Crystal record: Be2Zn3SeTe4 (Imm2)

This crystal was derived from Hg2Zn3SeTe4 (Imm2; itself made from ZnTe by substitution) by replacing Hg by Be.

VASP relaxed the cell in LDA, with PBE PAW potentials (Be, Zn, Se, Te), a 450 eV cutoff, Gaussian smearing of 0.02 eV. A copy was also relaxed with the machine-learned potential PET-MAD-S 1.6.

Computing times, on virtual CPUs of a shared server
Method | k-points | One run
LDA (VASP) | 6×6×6 | 4.8 min on 1 CPU
PET-MAD-S 1.6 | n/a | under 1 s on 1 CPU
One run is the wall time to compute the 10-atom cell from scratch, at fixed geometry with those k-points, plus any analysis of its bands, orbitals and charges, which differs between methods.

Spin-orbit coupling is left out of the properties listed below, though the crystal holds Te.

The crystal is orthorhombic (Imm2). Its primitive cell in extended XYZ format, in Å:
10
Lattice="-4.065 0 0 0 -4.0569 0 -2.0325 2.0285 14.4014" pbc="T T T"
Zn -4.065 0 2.526
Zn -2.033 -2.028 5.67
Zn -4.065 0 8.816
Se -2.033 0 1.16
Te -4.065 -2.028 4.102
Te -2.033 0 7.246
Te -4.065 -2.028 10.402
Te -2.033 0 13.098
Be -2.033 -2.028 11.74
Be -2.033 -2.028 0.046

At 0 K, PET-MAD-S 1.6 finds no imaginary vibration in a supercell of 40 atoms.

Property | LDA | PET-MAD-S 1.6
Band gap (eV) | 1.55 | n/a
Formation energy (eV/atom) | −0.411 | −0.583
Volume per atom (Å³) | 23.75 | 24.93
Bulk modulus (GPa) | n/a | 53
Harmonic-mean electron mass (m_e) | 0.382 | n/a
Harmonic-mean hole mass (m_e) | 0.25 | n/a

In LDA the gap is direct; the valence edge is mainly Te p.